CsRbBi2F8 (P2/m)

CsRbBi2F8 was modelled from RbBiF4 (R-3m; itself made from SrF2 by substitution) by replacing 50% of the Rb by Cs in an ordered pattern.

We optimised the atoms and lattice with plane-wave PBEsol in our DFT code, keeping the symmetry. We then ran the hybrid PBE0@PBE (GPAW) on the result. For comparison we relaxed it with the machine-learned potential SevenNet-0.

Spin-orbit coupling is left out of the properties listed below, though the crystal holds Bi. A review of the runs doubts the band gap from PBE0@PBE (GPAW), as the k-points may have missed a band edge, or a crossing of bands.

The crystal is monoclinic (P2/m). Its primitive cell in extended XYZ format, in Å:
12
Lattice="-2.0868 -3.6145 0 -6.2732 3.6218 0.0047 2.0952 -1.2096 -7.4948" pbc="T T T"
F -4.186 2.417 -4.224
F -2.083 -1.207 -4.117
F -0.087 -2.359 -5.975
F -2.006 1.158 -5.979
F -6.178 1.157 -1.515
F -2.172 1.254 -1.511
F 0.008 -0.005 -3.266
F -4.182 0.005 -3.373
Cs 0 0 0
Rb -4.18 0.004 0.002
Bi 0.004 -2.412 -3.747
Bi -2.089 1.206 -3.745

At 0 K, PBEsol finds a vibration that is very soft or unstable.

Property | PBEsol | PBE0@PBE | SevenNet-0
Band gap (eV) | 4.58 | 6.86 | n/a
Formation energy (eV/atom) | −2.565 | n/a | −2.555
Volume per atom (Å³) | 18.88 | n/a | 19.60
Bulk modulus (GPa) | 48 | n/a | 40
Mean electronic permittivity | 2.79 | n/a | n/a
Shear modulus (GPa) | 20 | n/a | 18

In PBEsol the gap is direct in this ordered cell; the valence edge is mainly F p and Bi s; the conduction edge is mainly Bi p.

Computing times, on virtual CPUs of a shared Intel Xeon (Granite Rapids) server
Method | k-points | One run
PBEsol (our DFT code) | 6×4×3 | 2.2 min on 1 CPU
r2SCAN (our DFT code) | 6×4×3 | 61 s on 1 CPU
PBE0@PBE (GPAW) | 3×2×2 | not given
SevenNet-0 | n/a | under 1 s on 1 CPU
One run is the wall time to compute the 12-atom cell from scratch, at fixed geometry with those k-points, plus any analysis of its bands, orbitals and charges, which differs between methods.